Computed properties of V3B2 (Cmcm)

V3B2 was derived from Cr3C2 (Cmcm) by replacing Cr by Fe, then replacing Fe by V, then replacing C by B.

Method
r2SCAN: meta-GGA DFT (our DFT code), gave the structure
HSE06: hybrid DFT (our DFT code), at the r2SCAN geometry
PBEsol: plane-wave DFT (our DFT code), relaxed for itself
MACE-MPA-0: machine-learned potential, relaxed for itself

Computing times, on virtual CPUs of a shared AMD EPYC server
Method | k-points | One run
r2SCAN (our DFT code) | 11×11×5 | 56 s on 1 CPU
r2SCAN (VASP) | 11×11×5 | not given
PBEsol (our DFT code) | 11×11×5 | 40 s on 1 CPU
r2SCAN (our DFT code, second run) | 11×11×5 | 37 s on 1 CPU
HSE06 (our DFT code) | 10×10×5 | 76 s on 8 CPUs
MACE-MPA-0 | n/a | under 1 s on 1 CPU
One run is the wall time to compute the 10-atom cell from scratch, at fixed geometry with those k-points, plus any analysis of its bands, orbitals and charges, which differs between methods.

HSE06 tends to make a metal's bands too wide and its moments too large, so a GGA is often nearer to measurement. The density of states is a broadened average over interpolated bands, and can be 20% or more from the value at the Fermi level itself.

Structure
data_V3B2
_symmetry_space_group_name_H-M 'Cmcm'
_symmetry_Int_Tables_number 63
_cell_length_a 3.002
_cell_length_b 9.2
_cell_length_c 7.576
_cell_angle_alpha 90
_cell_angle_beta 90
_cell_angle_gamma 90
loop_
_atom_site_label
_atom_site_fract_x
_atom_site_fract_y
_atom_site_fract_z
B1 0 0 0
B2 0 0.2554 0.25
V1 0 0.0721 0.75
V2 0 0.6459 0.0649

Stability
At 0 K, PBEsol finds no imaginary vibration at the zone centre.

Properties
Property | r2SCAN | HSE06 | PBEsol | MACE-MPA-0
Formation energy (eV/atom) | −0.440 | n/a | −0.413 | −0.416
Volume per atom (Å³) | 10.46 | n/a | 10.28 | 10.34
Bulk modulus (GPa) | n/a | n/a | 231 | 203
Density of states within 0.4 eV of E_F (states/eV per atom) | 0.57 | 0.45 | 0.59 | n/a
Shear modulus (GPa) | n/a | n/a | 97 | 96
Debye temperature from elasticity (K) | n/a | n/a | 637 | 630

It has no band gap in r2SCAN, and the states at the Fermi level are mainly V d. It has none in HSE06 either.